Relaxed structures: Mo3Al2C

In Mo3Al2C, one Mo atom in 12 was replaced by Cr or Mn. All runs used one cell of 24 atoms, in which the atoms and the lattice relaxed.

Mo3Al2C (P4132), relaxed in PBEsol:
{"group": "P4_132", "cell": {"a": 6.821}, "sites": [["Al", "8c", 0.0663, 0.0663, 0.0663], ["C", "4a", 0.125, 0.625, 0.875], ["Mo", "12d", 0.0481, 0.875, 0.7019]]}

Cr substituting for Mo in Mo3Al2C (P4132), 1 in 12, spin-polarized, relaxed in PBEsol:
24
Lattice="6.8458 -0.0218 0.0218 -0.0219 6.7742 0.0461 0.0219 0.0461 6.7742" pbc="T T T"
Mo 5.98 4.754 0.367
Al 0.468 0.479 0.474
C 4.262 5.933 0.914
Mo 1.342 3.095 0.978
Al 5.591 2.129 1.275
Mo 3.123 0.882 1.383
Mo 3.765 4.144 2.043
Al 1.233 5.56 2.212
C 2.519 2.451 2.637
Mo 5.424 6.447 2.638
Cr 0.861 1.362 3.049
Al 6.379 3.819 2.982
Mo 4.284 2.057 3.766
Al 2.956 6.34 3.884
C 6.05 0.928 4.16
Mo 1.95 3.73 4.201
Al 4.68 4.658 4.666
Mo 0.359 6.065 4.829
Mo 6.618 2.491 5.439
Al 2.189 1.273 5.529
Mo 4.803 0.333 5.854
C 0.861 4.264 5.951
Al 3.888 2.957 6.367
Mo 2.566 5.432 6.509

Cr substituting for Mo in Mo3Al2C (P4132), 1 in 12, spin-polarized, relaxed in HSE06 (doubtful):
24
Lattice="6.8652 -0.005 0.005 -0.0054 6.7872 0.0513 0.0054 0.0513 6.7872" pbc="T T T"
Mo 6.01 4.798 0.353
Al 0.486 0.484 0.457
C 4.287 5.965 0.919
Mo 1.356 3.123 0.99
Al 5.619 2.152 1.248
Mo 3.152 0.938 1.37
Mo 3.802 4.131 2.026
Al 1.227 5.559 2.221
C 2.551 2.483 2.637
Mo 5.427 6.467 2.679
Cr 0.859 1.36 3.045
Al 6.384 3.848 2.967
Mo 4.292 2.079 3.77
Al 2.96 6.345 3.893
C 6.033 0.947 4.173
Mo 1.914 3.742 4.198
Al 4.682 4.672 4.663
Mo 0.358 6.092 4.86
Mo 6.67 2.507 5.432
Al 2.201 1.277 5.539
Mo 4.783 0.336 5.821
C 0.859 4.275 5.96
Al 3.903 2.973 6.362
Mo 2.569 5.45 6.54

Cr substituting for Mo in Mo3Al2C (P4132), 1 in 12, spin-polarized, relaxed in HISS (doubtful):
24
Lattice="6.8439 -0.0027 0.0027 -0.0031 6.7718 0.0522 0.0031 0.0522 6.7718" pbc="T T T"
Mo 6.003 4.791 0.354
Al 0.485 0.48 0.451
C 4.275 5.953 0.917
Mo 1.355 3.111 0.986
Al 5.6 2.15 1.239
Mo 3.143 0.942 1.367
Mo 3.791 4.131 2.019
Al 1.224 5.542 2.212
C 2.551 2.486 2.628
Mo 5.41 6.456 2.677
Cr 0.856 1.356 3.037
Al 6.359 3.846 2.959
Mo 4.278 2.075 3.759
Al 2.953 6.327 3.885
C 6.006 0.945 4.169
Mo 1.905 3.737 4.185
Al 4.666 4.662 4.654
Mo 0.355 6.077 4.844
Mo 6.651 2.502 5.42
Al 2.197 1.276 5.529
Mo 4.765 0.335 5.814
C 0.856 4.263 5.944
Al 3.89 2.971 6.345
Mo 2.551 5.442 6.526

Mn substituting for Mo in Mo3Al2C (P4132), 1 in 12, spin-polarized, relaxed in PBEsol:
24
Lattice="6.8587 -0.0261 0.0261 -0.0262 6.7665 0.0503 0.0262 0.0503 6.7665" pbc="T T T"
Mo 5.975 4.744 0.369
Al 0.469 0.481 0.473
C 4.267 5.929 0.924
Mo 1.349 3.097 0.983
Al 5.59 2.122 1.267
Mo 3.114 0.879 1.387
Mo 3.77 4.144 2.053
Al 1.232 5.554 2.217
C 2.517 2.435 2.645
Mo 5.446 6.442 2.641
Mn 0.864 1.357 3.042
Al 6.391 3.807 2.982
Mo 4.293 2.052 3.764
Al 2.971 6.322 3.884
C 6.069 0.934 4.146
Mo 1.94 3.72 4.202
Al 4.694 4.651 4.665
Mo 0.353 6.064 4.833
Mo 6.647 2.49 5.431
Al 2.196 1.27 5.519
Mo 4.816 0.341 5.856
C 0.864 4.276 5.962
Al 3.893 2.954 6.362
Mo 2.586 5.424 6.506
